Relaxed structures: CdZnV2S7

In CdZnV2S7, every V atom was replaced by As or Nb. Each began in the structure of CdZnV2S7, and the atoms and the lattice relaxed within its symmetry.

CdZnAs2S7 (C2), held on the lattice of CdZnV2S7, relaxed in PBEsol (VASP):
{"group": "C2", "cell": {"a": 7.046, "b": 11.638, "c": 6.146, "beta": 100.81}, "sites": [["As", "4c", 0.2341, 0.5306, 0.0591], ["Cd", "2b", 0, 0.2424, 0.5], ["S", "2a", 0, 0.1353, 0], ["S", "4c", 0.1687, 0.674, 0.2763], ["S", "4c", 0.2207, 0.8798, 0.6868], ["S", "4c", 0.2482, 0.4422, 0.62], ["Zn", "2b", 0, 0.5691, 0.5]]}
